Relaxed structures: SnSi2O6

In SnSi2O6, every Sn atom was replaced by Ge or Hf. Each began in the structure of SnSi2O6, and the atoms and the lattice relaxed within its symmetry.

GeSi2O6 (C222), held on the lattice of SnSi2O6, relaxed in PBE (Quantum ESPRESSO):
{"group": "C222", "cell": {"a": 5.242, "b": 9.61, "c": 5.909}, "sites": [["Ge", "2b", 0, 0.5, 0], ["O", "4h", 0, 0.2202, 0.5], ["O", "8l", 0.1914, 0.3887, 0.1744], ["Si", "4k", 0.25, 0.25, 0.3353]]}
